Relaxed structures: ZrPtSe2Te2

In ZrPtSe2Te2, every Pt atom was replaced by Ti, Mo, Sn or W. Each began in the structure of ZrPtSe2Te2, and the atoms and the lattice relaxed within its symmetry.

ZrPtSe2Te2 (P-3m1), relaxed in rev-vdW-DF2 (VASP):
{"group": "P-3m1", "cell": {"a": 3.826, "c": 11.753}, "sites": [["Pt", "1b", 0, 0, 0.5], ["Se", "2d", "1/3", "2/3", 0.6079], ["Te", "2d", "1/3", "2/3", 0.1588], ["Zr", "1a", 0, 0, 0]]}

ZrTiSe2Te2 (P-3m1), relaxed in rev-vdW-DF2 (VASP):
{"group": "P-3m1", "cell": {"a": 3.718, "c": 12.642}, "sites": [["Se", "2d", "1/3", "2/3", 0.6162], ["Te", "2d", "1/3", "2/3", 0.1515], ["Ti", "1b", 0, 0, 0.5], ["Zr", "1a", 0, 0, 0]]}

ZrMoSe2Te2 (P-3m1), unstable to distortion according to a learned potential, relaxed in rev-vdW-DF2 (VASP):
{"group": "P-3m1", "cell": {"a": 3.615, "c": 12.826}, "sites": [["Mo", "1b", 0, 0, 0.5], ["Se", "2d", "1/3", "2/3", 0.6205], ["Te", "2d", "1/3", "2/3", 0.1536], ["Zr", "1a", 0, 0, 0]]}

ZrSnSe2Te2 (P-3m1), relaxed in rev-vdW-DF2 (VASP):
{"group": "P-3m1", "cell": {"a": 3.894, "c": 12.772}, "sites": [["Se", "2d", "1/3", "2/3", 0.625], ["Sn", "1b", 0, 0, 0.5], ["Te", "2d", "1/3", "2/3", 0.1436], ["Zr", "1a", 0, 0, 0]]}

ZrWSe2Te2 (P-3m1), unstable to distortion according to a learned potential, relaxed in rev-vdW-DF2 (VASP):
{"group": "P-3m1", "cell": {"a": 3.613, "c": 12.983}, "sites": [["Se", "2d", "1/3", "2/3", 0.6191], ["Te", "2d", "1/3", "2/3", 0.1517], ["W", "1b", 0, 0, 0.5], ["Zr", "1a", 0, 0, 0]]}

ZrSnSe2Te2 (P-3m1), held on the lattice of ZrPtSe2Te2, relaxed in r2SCAN+rVV10 (VASP):
{"group": "P-3m1", "cell": {"a": 3.827, "c": 12.008}, "sites": [["Se", "2d", "1/3", "2/3", 0.6292], ["Sn", "1b", 0, 0, 0.5], ["Te", "2d", "1/3", "2/3", 0.1509], ["Zr", "1a", 0, 0, 0]]}

ZrSnSe2Te2 (P-3m1), held on the lattice of ZrPtSe2Te2, relaxed in rev-vdW-DF2 (VASP):
{"group": "P-3m1", "cell": {"a": 3.826, "c": 11.753}, "sites": [["Se", "2d", "1/3", "2/3", 0.6341], ["Sn", "1b", 0, 0, 0.5], ["Te", "2d", "1/3", "2/3", 0.1543], ["Zr", "1a", 0, 0, 0]]}
